Computed properties of LiAg3Cd2Ge2S4Se4 (C2)

LiAg3Cd2Ge2S4Se4 was built from Cu2CdGeS2Se2 (Fmm2) by replacing 75% of the Cu by Ag in an ordered pattern, then replacing Cu by Li.

VASP relaxed the cell in HSE06, with PBE PAW potentials (Li_sv, S, Ge_d, Se, Ag, Cd), a 520 eV cutoff, Gaussian smearing of 0.02 eV, 25% exact exchange screened at 0.2 1/Å, and energies, forces and stresses corrected to twice the k-points along each axis by r2SCAN's change. A copy was also relaxed with r2SCAN (VASP).

Computing times, on virtual CPUs of a shared Intel Xeon server
Method | k-points | One run
HSE06 (VASP) | 2×2×2 | 5.5 min on 8 CPUs
r2SCAN (VASP) | 4×4×3 | 5.4 min on 8 CPUs
SCAN0 (VASP) | 2×2×2 | 3 min on 12 CPUs
One run is the wall time to compute the 16-atom cell from scratch, at fixed geometry with those k-points, plus any analysis of its bands, orbitals and charges, which differs between methods. Semilocal runs correct the energies, forces and stresses of HSE06 (VASP) for a coarse k-mesh, and a single run's time leaves them out.

The formation energy's elemental references include the S8 molecule. The HSE06 k-mesh is coarse, which can put its gap about 0.05 eV off.

The crystal is monoclinic (C2). Its primitive cell in POSCAR format:
LiAg3Cd2Ge2S4Se4
1.0
-0.0036 4.1032 -5.9381
-0.0036 4.1032 5.9381
8.0172 -0.0077 0
S Ag Li Ge Se Cd
4 3 1 2 4 2
Direct
0.1237 0.8797 0.2767
0.6075 0.3727 0.7781
0.1273 0.8925 0.7219
0.6203 0.3763 0.2233
0.7494 0.7506 0.25
0.2415 0.2585 0.25
0.7548 0.7452 0.75
0.2472 0.2528 0.75
0.2363 0.7695 0.5016
0.7305 0.2637 0.9984
0.5853 0.8751 0.5017
0.0803 0.3708 0.9894
0.1292 0.4197 0.5106
0.6249 0.9147 0.9983
0.7352 0.2688 0.5022
0.2312 0.7648 0.9978

Property | HSE06 | r2SCAN
Band gap (eV) | 1.38 | 0.72
Formation energy (eV/atom) | −0.536 | −0.534
Volume per atom (Å³) | 24.42 | 24.20

In HSE06 the gap is direct; the valence edge is mainly Se p and Ag d. SCAN0 typically makes a semiconductor's gap 0.7 eV too wide. The hybrid SCAN0 in the program VASP disagrees on the band gap, giving 2.20 eV. PBEsol in the program Quantum ESPRESSO disagrees on the band gap, giving 0.26 eV.

At 0 K, the machine-learned potential PET-MAD-S 1.6 finds no imaginary vibration at the zone centre.